Trigonal Lu2YSc3O9 from first principles

Lu2YSc3O9 was built from La2YSc3O9 (P3m1; itself made from La2O3 by substitution) by replacing La by Lu.

We optimised the atoms and lattice with plane-wave r2SCAN in VASP, keeping the symmetry. We then ran the hybrid HSE06 (VASP) on the result. For comparison we relaxed it with PBEsol (VASP).

Computing times, on virtual CPUs of a shared Intel Xeon server
Method | k-points | One run
r2SCAN (VASP) | 9×9×2 | 3.5 min on 4 CPUs
PBEsol (VASP) | 9×9×2 | 3.6 min on 2 CPUs
mBJ (VASP) | 9×9×2 | 7.8 min on 2 CPUs
HSE06 (VASP) | 5×5×1 | 13 min on 12 CPUs
One run is the wall time to compute the 15-atom cell from scratch, at fixed geometry with those k-points, plus any analysis of its bands, orbitals and charges, which differs between methods.

Property | r2SCAN | HSE06 | PBEsol
Band gap (eV) | 3.84 | 5.13 | 3.35
Formation energy (eV/atom) | −3.775 | n/a | −3.550
Volume per atom (Å³) | 12.07 | n/a | 11.84
Harmonic-mean electron mass (m_e) | 1.375 | n/a | 1.364
Harmonic-mean hole mass (m_e) | 1.00 | n/a | 0.93

In r2SCAN the gap is indirect; the valence edge is mainly O p; the conduction edge is mainly Sc d.

At 0 K, the machine-learned potential MACE-MPA-0 finds almost no stiffness against one strain.

The crystal is trigonal (P3m1). Its primitive cell in fractional coordinates:
a, b, c = 3.503, 3.503, 17.033 Å; α, β, γ = 90°, 90°, 120°
O 0 0 0.1065
O 0.6667 0.3333 0.204
O 0.3333 0.6667 0.9952
O 0 0 0.4504
O 0.6667 0.3333 0.551
O 0.3333 0.6667 0.3264
O 0 0 0.7904
O 0.6667 0.3333 0.8858
O 0.3333 0.6667 0.6781
Sc 0.6667 0.3333 0.078
Sc 0 0 0.9189
Sc 0.6667 0.3333 0.762
Y 0 0 0.594
Lu 0 0 0.244
Lu 0.6667 0.3333 0.4154

Y has 7 O at 2.15 to 2.48 Å; Lu has 7 O at 2.11 to 2.53 Å; Sc has 7 O at 2.08 to 2.48 Å.